Relaxed structures: NbN

A uniaxial stress strained NbN along [0001]. Positive strain is tensile. The atoms and the rest of the lattice relaxed, so that the only stress is the imposed one.

NbN (P63/mmc), +1% uniaxial strain along [0001], relaxed in PBEsol (Quantum ESPRESSO):
{"group": "P6_3/mmc", "cell": {"a": 2.951, "c": 5.561}, "sites": [["N", "2a", 0, 0, 0], ["Nb", "2c", "1/3", "2/3", 0.25]]}

NbN (P63/mmc), +2% uniaxial strain along [0001], relaxed in PBEsol (Quantum ESPRESSO):
{"group": "P6_3/mmc", "cell": {"a": 2.945, "c": 5.616}, "sites": [["N", "2a", 0, 0, 0], ["Nb", "2c", "1/3", "2/3", 0.25]]}

NbN (P63/mmc), +3% uniaxial strain along [0001], relaxed in PBEsol (Quantum ESPRESSO):
{"group": "P6_3/mmc", "cell": {"a": 2.939, "c": 5.671}, "sites": [["N", "2a", 0, 0, 0], ["Nb", "2c", "1/3", "2/3", 0.25]]}

NbN (P63/mmc), +3% uniaxial strain along [0001], other dimensions held, relaxed in PBEsol (Quantum ESPRESSO):
{"group": "P6_3/mmc", "cell": {"a": 2.957, "c": 5.671}, "sites": [["N", "2a", 0, 0, 0], ["Nb", "2c", "1/3", "2/3", 0.25]]}
